Relaxed structures: FePd3

Films of FePd3 with (11-20) faces were cut to different thicknesses. Each has the bulk's composition, and bare surfaces. Indices refer to the conventional cell of the ordered crystal (R-3m). On the cubic axes of the simpler crystal in which Fe and Pd aren't told apart, (11-20) is of the type {110}. The in-plane lattice was held at the bulk's, and all atoms relaxed.

FePd3 (R-3m), spin-polarized, relaxed in r2SCAN:
{"group": "R-3m", "cell": {"a": 2.756, "c": 26.248}, "sites": [["Fe", "3a", 0, 0, 0], ["Pd", "3b", 0, 0, 0.5], ["Pd", "6c", 0, 0, 0.2551]]}

FePd3 (R-3m), spin-polarized, relaxed in r2SCAN+rVV10:
{"group": "R-3m", "cell": {"a": 2.742, "c": 26.16}, "sites": [["Fe", "3a", 0, 0, 0], ["Pd", "3b", 0, 0, 0.5], ["Pd", "6c", 0, 0, 0.2549]]}

The (11-20) surface of FePd3 (R-3m), 4.1 Å film, spin-polarized, relaxed in r2SCAN:
12
Lattice="8.8934 -0.0182 0 -0.8444 4.698 0 0 0 15.7169" pbc="T T F"
Pd 1.831 1.16 6.517
Pd 6.218 3.519 6.517
Pd 4.447 -0.009 6.551
Fe -0.422 2.349 6.679
Fe 0 0 7.858
Pd 6.551 1.17 7.858
Pd 4.025 2.34 7.858
Pd 1.499 3.51 7.858
Fe -0.422 2.349 9.038
Pd 4.447 -0.009 9.166
Pd 1.831 1.16 9.199
Pd 6.218 3.519 9.199

The (11-20) surface of FePd3 (R-3m), 4.1 Å film, spin-polarized, relaxed in PBEsol:
12
Lattice="8.8677 0 0 -0.8324 4.6317 0 0 0 15.7169" pbc="T T F"
Pd 1.85 1.141 6.532
Pd 6.185 3.491 6.532
Pd 4.434 0 6.554
Fe -0.416 2.316 6.704
Fe 0 0 7.858
Pd 6.523 1.173 7.858
Pd 4.018 2.316 7.858
Pd 1.512 3.458 7.858
Fe -0.416 2.316 9.013
Pd 4.434 0 9.163
Pd 1.85 1.141 9.185
Pd 6.185 3.491 9.185

The (11-20) surface of FePd3 (R-3m), 4.1 Å film, spin-polarized, relaxed in r2SCAN+rVV10:
12
Lattice="8.8617 -0.0157 0 -0.8401 4.6741 0 0 0 15.7169" pbc="T T F"
Pd 4.431 -0.008 6.55
Pd 1.83 1.155 6.518
Pd 6.192 3.504 6.518
Fe -0.42 2.337 6.678
Fe 0 0 7.858
Pd 6.525 1.165 7.858
Pd 4.011 2.329 7.858
Pd 1.497 3.494 7.858
Fe -0.42 2.337 9.039
Pd 4.431 -0.008 9.167
Pd 1.83 1.155 9.199
Pd 6.192 3.504 9.199

The (11-20) surface of FePd3 (R-3m), 5.4 Å film, spin-polarized, relaxed in r2SCAN:
16
Lattice="8.8934 -0.0182 0 -0.8444 4.698 0 0 0 17.0754" pbc="T T F"
Pd 4.447 -0.009 6.524
Pd 1.809 1.169 6.525
Pd 6.24 3.51 6.525
Fe -0.422 2.349 6.705
Pd 6.548 1.146 7.785
Pd 4.025 2.34 7.791
Pd 1.501 3.534 7.785
Fe 0 0 7.902
Fe -0.422 2.349 9.173
Pd 4.447 -0.009 9.284
Pd 1.923 1.185 9.29
Pd 6.126 3.495 9.29
Fe 0 0 10.371
Pd 6.662 1.161 10.55
Pd 4.025 2.34 10.552
Pd 1.387 3.518 10.55

The (11-20) surface of FePd3 (R-3m), 5.4 Å film, spin-polarized, relaxed in PBEsol:
16
Lattice="8.8677 0 0 -0.8324 4.6317 0 0 0 17.0754" pbc="T T F"
Pd 4.434 0 6.542
Pd 1.834 1.165 6.539
Pd 6.201 3.467 6.539
Fe -0.416 2.316 6.761
Pd 6.525 1.141 7.805
Pd 4.018 2.316 7.801
Pd 1.51 3.491 7.805
Fe 0 0 7.887
Fe -0.416 2.316 9.189
Pd 4.434 0 9.275
Pd 1.926 1.175 9.271
Pd 6.109 3.457 9.271
Fe 0 0 10.314
Pd 6.618 1.151 10.537
Pd 4.018 2.316 10.534
Pd 1.418 3.481 10.537

The (11-20) surface of FePd3 (R-3m), 5.4 Å film, spin-polarized, relaxed in r2SCAN+rVV10:
16
Lattice="8.8617 -0.0157 0 -0.8401 4.6741 0 0 0 17.0754" pbc="T T F"
Pd 4.431 -0.008 6.522
Pd 1.81 1.164 6.526
Pd 6.211 3.495 6.526
Fe -0.42 2.337 6.701
Pd 6.523 1.142 7.791
Pd 4.011 2.329 7.797
Pd 1.499 3.517 7.791
Fe 0 0 7.904
Fe -0.42 2.337 9.172
Pd 4.431 -0.008 9.278
Pd 1.919 1.179 9.284
Pd 6.103 3.479 9.284
Fe 0 0 10.374
Pd 6.631 1.158 10.549
Pd 1.39 3.501 10.549
Pd 4.011 2.329 10.553

The (11-20) surface of FePd3 (R-3m), 6.8 Å film, spin-polarized, relaxed in r2SCAN:
20
Lattice="8.8934 -0.0182 0 -0.8444 4.698 0 0 0 18.4338" pbc="T T F"
Pd 4.447 -0.009 6.536
Pd 1.809 1.158 6.517
Pd 6.24 3.522 6.517
Fe -0.422 2.349 6.704
Pd 6.567 1.161 7.783
Pd 4.025 2.34 7.779
Pd 1.482 3.519 7.783
Fe 0 0 7.897
Pd 4.447 -0.009 9.217
Pd 1.918 1.173 9.217
Fe -0.422 2.349 9.217
Pd 6.131 3.507 9.217
Fe 0 0 10.537
Pd 6.567 1.161 10.651
Pd 4.025 2.34 10.655
Pd 1.482 3.519 10.651
Fe -0.422 2.349 11.729
Pd 4.447 -0.009 11.898
Pd 1.809 1.158 11.917
Pd 6.24 3.522 11.917

The (11-20) surface of FePd3 (R-3m), 6.8 Å film, spin-polarized, relaxed in PBEsol:
20
Lattice="8.8677 0 0 -0.8324 4.6317 0 0 0 18.4338" pbc="T T F"
Pd 1.836 1.146 6.549
Pd 6.199 3.486 6.549
Pd 4.434 0 6.57
Fe -0.416 2.316 6.776
Pd 6.539 1.159 7.807
Pd 4.018 2.316 7.796
Pd 1.496 3.472 7.807
Fe 0 0 7.904
Pd 4.434 0 9.217
Pd 1.917 1.158 9.217
Fe -0.416 2.316 9.217
Pd 6.119 3.474 9.217
Fe 0 0 10.53
Pd 6.539 1.159 10.626
Pd 4.018 2.316 10.638
Pd 1.496 3.472 10.626
Fe -0.416 2.316 11.658
Pd 4.434 0 11.864
Pd 1.836 1.146 11.885
Pd 6.199 3.486 11.885

The (11-20) surface of FePd3 (R-3m), 6.8 Å film, spin-polarized, relaxed in r2SCAN+rVV10:
20
Lattice="8.8617 -0.0157 0 -0.8401 4.6741 0 0 0 18.4338" pbc="T T F"
Pd 4.431 -0.008 6.539
Pd 1.809 1.151 6.522
Pd 6.212 3.508 6.522
Fe -0.42 2.337 6.703
Pd 6.541 1.159 7.791
Pd 4.011 2.329 7.786
Pd 1.481 3.5 7.791
Fe 0 0 7.901
Pd 4.431 -0.008 9.217
Pd 1.915 1.166 9.217
Fe -0.42 2.337 9.217
Pd 6.107 3.492 9.217
Fe 0 0 10.533
Pd 6.541 1.159 10.642
Pd 4.011 2.329 10.648
Pd 1.481 3.5 10.642
Fe -0.42 2.337 11.731
Pd 4.431 -0.008 11.895
Pd 1.809 1.151 11.912
Pd 6.212 3.508 11.912

The (11-20) surface of FePd3 (R-3m), 8.2 Å film, spin-polarized, relaxed in r2SCAN:
24
Lattice="8.8934 -0.0182 0 -0.8444 4.698 0 0 0 19.7923" pbc="T T F"
Pd 4.447 -0.009 6.524
Pd 1.809 1.15 6.507
Pd 6.24 3.53 6.507
Fe -0.422 2.349 6.703
Pd 6.556 1.17 7.782
Pd 4.025 2.34 7.791
Pd 1.493 3.51 7.782
Fe 0 0 7.875
Pd 4.447 -0.009 9.199
Pd 1.885 1.152 9.221
Fe -0.422 2.349 9.169
Pd 6.164 3.528 9.221
Fe 0 0 10.624
Pd 6.586 1.179 10.571
Pd 4.025 2.34 10.593
Pd 1.463 3.501 10.571
Fe -0.422 2.349 11.917
Pd 4.447 -0.009 12.001
Pd 1.915 1.161 12.01
Pd 6.134 3.519 12.01
Fe 0 0 13.089
Pd 6.662 1.181 13.286
Pd 4.025 2.34 13.268
Pd 1.387 3.499 13.286

The (11-20) surface of FePd3 (R-3m), 8.2 Å film, spin-polarized, relaxed in PBEsol:
24
Lattice="8.8677 0 0 -0.8324 4.6317 0 0 0 19.7923" pbc="T T F"
Pd 1.828 1.138 6.541
Pd 6.208 3.493 6.541
Pd 4.434 0 6.551
Fe -0.416 2.316 6.779
Pd 6.533 1.165 7.814
Pd 4.018 2.316 7.799
Pd 1.503 3.467 7.814
Fe 0 0 7.919
Pd 4.434 0 9.215
Pd 1.9 1.149 9.225
Fe -0.416 2.316 9.212
Pd 6.135 3.482 9.225
Fe 0 0 10.58
Pd 6.551 1.167 10.567
Pd 4.018 2.316 10.577
Pd 1.484 3.465 10.567
Fe -0.416 2.316 11.873
Pd 4.434 0 11.993
Pd 1.919 1.151 11.978
Pd 6.116 3.481 11.978
Fe 0 0 13.014
Pd 4.018 2.316 13.241
Pd 6.624 1.177 13.252
Pd 1.412 3.454 13.252

The (11-20) surface of FePd3 (R-3m), 8.2 Å film, spin-polarized, relaxed in r2SCAN+rVV10:
24
Lattice="8.8617 -0.0157 0 -0.8401 4.6741 0 0 0 19.7923" pbc="T T F"
Pd 4.431 -0.008 6.528
Pd 1.809 1.144 6.514
Pd 6.212 3.515 6.514
Fe -0.42 2.337 6.705
Pd 6.531 1.166 7.792
Pd 4.011 2.329 7.799
Pd 1.491 3.492 7.792
Fe 0 0 7.886
Pd 4.431 -0.008 9.202
Pd 1.885 1.148 9.223
Fe -0.42 2.337 9.176
Pd 6.137 3.511 9.223
Fe 0 0 10.616
Pd 6.557 1.174 10.57
Pd 4.011 2.329 10.59
Pd 1.465 3.485 10.57
Fe -0.42 2.337 11.907
Pd 4.431 -0.008 11.994
Pd 1.911 1.155 12
Pd 6.111 3.503 12
Fe 0 0 13.087
Pd 6.632 1.177 13.279
Pd 4.011 2.329 13.264
Pd 1.389 3.481 13.279
